Relaxed structures: Cd5STe4

In Cd5STe4, every Cd atom was replaced by Mg, Zn or Hg. Each began in the structure of Cd5STe4, and the atoms and the lattice relaxed within its symmetry.

Zn5STe4 (R3m), relaxed in LDA (VASP):
{"group": "R3m", "cell": {"a": 4.158, "c": 50.813}, "sites": [["S", "3a", 0, 0, 0.1496], ["Te", "3a", 0, 0, 0.3514], ["Te", "3a", 0, 0, 0.5466], ["Te", "3a", 0, 0, 0.7538], ["Te", "3a", 0, 0, 0.949], ["Zn", "3a", 0, 0, 0.1948], ["Zn", "3a", 0, 0, 0.4024], ["Zn", "3a", 0, 0, 0.5975], ["Zn", "3a", 0, 0, 0.805], ["Zn", "3a", 0, 0, 0.9999]]}

Hg5STe4 (R3m), relaxed in LDA (VASP):
{"group": "R3m", "cell": {"a": 4.48, "c": 54.835}, "sites": [["Hg", "3a", 0, 0, 0.1953], ["Hg", "3a", 0, 0, 0.4022], ["Hg", "3a", 0, 0, 0.5974], ["Hg", "3a", 0, 0, 0.8049], ["Hg", "3a", 0, 0, 0.9998], ["S", "3a", 0, 0, 0.1491], ["Te", "3a", 0, 0, 0.3515], ["Te", "3a", 0, 0, 0.5469], ["Te", "3a", 0, 0, 0.7537], ["Te", "3a", 0, 0, 0.9492]]}

Hg5STe4 (R3m), held on the lattice of Cd5STe4, relaxed in LDA (VASP):
{"group": "R3m", "cell": {"a": 4.452, "c": 54.518}, "sites": [["Hg", "3a", 0, 0, 0.0002], ["Hg", "3a", 0, 0, 0.195], ["Hg", "3a", 0, 0, 0.4026], ["Hg", "3a", 0, 0, 0.5977], ["Hg", "3a", 0, 0, 0.8049], ["S", "3a", 0, 0, 0.851], ["Te", "3a", 0, 0, 0.0508], ["Te", "3a", 0, 0, 0.2462], ["Te", "3a", 0, 0, 0.4532], ["Te", "3a", 0, 0, 0.6484]]}
